Relaxed structures: AuSn4

The outermost plane of Sn on both faces of a (010) film of AuSn4 was replaced by Ge, In or Sb. The film has 20 atoms in its cell. They relaxed, at the in-plane lattice that an earlier step gave it.

A (010) film of AuSn4, about 12 Å thick, relaxed in PBEsol:
20
Lattice="6.5233 0 0 0 6.4904 0 0 0 21.9521" pbc="T T F"
Sn 1.084 1.08 6.611
Sn 4.346 2.165 6.611
Sn 2.177 4.325 6.611
Sn 5.439 5.411 6.611
Au 3.262 0 8.19
Au 0 3.245 8.19
Sn 5.463 1.037 9.562
Sn 2.201 2.208 9.562
Sn 4.322 4.282 9.562
Sn 1.061 5.453 9.562
Sn 2.201 1.037 12.39
Sn 5.463 2.208 12.39
Sn 1.061 4.282 12.39
Sn 4.322 5.453 12.39
Au 0 0 13.763
Au 3.262 3.245 13.763
Sn 4.346 1.08 15.341
Sn 1.084 2.165 15.341
Sn 5.439 4.325 15.341
Sn 2.177 5.411 15.341

A (010) film of AuSn4, about 12 Å thick, relaxed in r2SCAN:
20
Lattice="6.5233 0 0 0 6.4904 0 0 0 21.9521" pbc="T T F"
Sn 1.089 1.079 6.545
Sn 4.351 2.166 6.545
Sn 2.173 4.324 6.545
Sn 5.434 5.411 6.545
Au 3.262 0 8.166
Au 0 3.245 8.166
Sn 5.473 1.047 9.542
Sn 2.211 2.198 9.542
Sn 4.312 4.292 9.542
Sn 1.05 5.444 9.542
Sn 2.211 1.047 12.41
Sn 5.473 2.198 12.41
Sn 1.05 4.292 12.41
Sn 4.312 5.444 12.41
Au 0 0 13.786
Au 3.262 3.245 13.786
Sn 4.351 1.079 15.407
Sn 1.089 2.166 15.407
Sn 5.434 4.324 15.407
Sn 2.173 5.411 15.407

A (010) film of AuSn4, about 12 Å thick, with Ge for the outermost Sn, relaxed in PBEsol:
20
Lattice="6.5233 0 0 0 6.4904 0 0 0 21.7304" pbc="T T F"
Ge 0.9 0.901 6.801
Ge 4.162 2.345 6.801
Ge 2.361 4.146 6.801
Ge 5.623 5.59 6.801
Au 3.262 0 7.515
Au 0 3.245 7.515
Sn 5.418 1.057 9.33
Sn 2.156 2.188 9.33
Sn 4.367 4.303 9.33
Sn 1.105 5.433 9.33
Sn 2.156 1.057 12.401
Sn 5.418 2.188 12.401
Sn 1.105 4.303 12.401
Sn 4.367 5.433 12.401
Au 0 0 14.215
Au 3.262 3.245 14.215
Ge 4.162 0.901 14.929
Ge 0.9 2.345 14.929
Ge 5.623 4.146 14.929
Ge 2.361 5.59 14.929

A (010) film of AuSn4, about 12 Å thick, with Ge for the outermost Sn, relaxed in r2SCAN:
20
Lattice="6.5233 0 0 0 6.4904 0 0 0 21.7304" pbc="T T F"
Ge 0.893 0.89 6.668
Ge 4.155 2.355 6.668
Ge 2.368 4.135 6.668
Ge 5.63 5.6 6.668
Au 3.262 0 7.352
Au 0 3.245 7.352
Sn 5.445 1.09 9.202
Sn 2.183 2.156 9.202
Sn 4.34 4.335 9.202
Sn 1.079 5.401 9.202
Sn 2.183 1.09 12.528
Sn 5.445 2.156 12.528
Sn 1.079 4.335 12.528
Sn 4.34 5.401 12.528
Au 0 0 14.379
Au 3.262 3.245 14.379
Ge 4.155 0.89 15.063
Ge 0.893 2.355 15.063
Ge 5.63 4.135 15.063
Ge 2.368 5.6 15.063

A (010) film of AuSn4, about 12 Å thick, with In for the outermost Sn, relaxed in PBEsol:
20
Lattice="6.5233 0 0 0 6.4904 0 0 0 21.7304" pbc="T T F"
In 1.118 1.107 6.45
In 4.38 2.138 6.45
In 2.143 4.352 6.45
In 5.405 5.384 6.45
Au 3.262 0 8.042
Au 0 3.245 8.042
Sn 5.465 1.046 9.465
Sn 2.203 2.199 9.465
Sn 4.32 4.291 9.465
Sn 1.058 5.445 9.465
Sn 2.203 1.046 12.265
Sn 5.465 2.199 12.265
Sn 1.058 4.291 12.265
Sn 4.32 5.445 12.265
Au 0 0 13.688
Au 3.262 3.245 13.688
In 4.38 1.107 15.28
In 1.118 2.138 15.28
In 5.405 4.352 15.28
In 2.143 5.384 15.28

A (010) film of AuSn4, about 12 Å thick, with In for the outermost Sn, relaxed in r2SCAN:
20
Lattice="6.5233 0 0 0 6.4904 0 0 0 21.7304" pbc="T T F"
In 1.166 1.154 6.353
In 4.428 2.091 6.353
In 2.096 4.399 6.353
In 5.357 5.337 6.353
Au 3.262 0 8.026
Au 0 3.245 8.026
Sn 5.472 1.058 9.454
Sn 2.21 2.187 9.454
Sn 4.313 4.303 9.454
Sn 1.051 5.432 9.454
Sn 2.21 1.058 12.277
Sn 5.472 2.187 12.277
Sn 1.051 4.303 12.277
Sn 4.313 5.432 12.277
Au 0 0 13.705
Au 3.262 3.245 13.705
In 4.428 1.154 15.377
In 1.166 2.091 15.377
In 5.357 4.399 15.377
In 2.096 5.337 15.377

A (010) film of AuSn4, about 12 Å thick, with Sb for the outermost Sn, relaxed in PBEsol:
20
Lattice="6.5233 0 0 0 6.4904 0 0 0 21.7304" pbc="T T F"
Sb 1.041 1.056 6.334
Sb 4.303 2.189 6.334
Sb 2.22 4.302 6.334
Sb 5.482 5.434 6.334
Au 3.262 0 7.877
Au 0 3.245 7.877
Sn 5.415 1.065 9.448
Sn 2.154 2.18 9.448
Sn 4.37 4.31 9.448
Sn 1.108 5.425 9.448
Sn 2.154 1.065 12.282
Sn 5.415 2.18 12.282
Sn 1.108 4.31 12.282
Sn 4.37 5.425 12.282
Au 0 0 13.854
Au 3.262 3.245 13.854
Sb 4.303 1.056 15.396
Sb 1.041 2.189 15.396
Sb 5.482 4.302 15.396
Sb 2.22 5.434 15.396

A (010) film of AuSn4, about 12 Å thick, with Sb for the outermost Sn, relaxed in r2SCAN:
20
Lattice="6.5233 0 0 0 6.4904 0 0 0 21.7304" pbc="T T F"
Sb 1.043 1.055 6.204
Sb 4.305 2.19 6.204
Sb 2.219 4.3 6.204
Sb 5.48 5.435 6.204
Au 3.262 0 7.789
Au 0 3.245 7.789
Sn 5.415 1.096 9.424
Sn 2.153 2.149 9.424
Sn 4.37 4.341 9.424
Sn 1.108 5.394 9.424
Sn 2.153 1.096 12.306
Sn 5.415 2.149 12.306
Sn 1.108 4.341 12.306
Sn 4.37 5.394 12.306
Au 0 0 13.942
Au 3.262 3.245 13.942
Sb 4.305 1.055 15.526
Sb 1.043 2.19 15.526
Sb 5.48 4.3 15.526
Sb 2.219 5.435 15.526
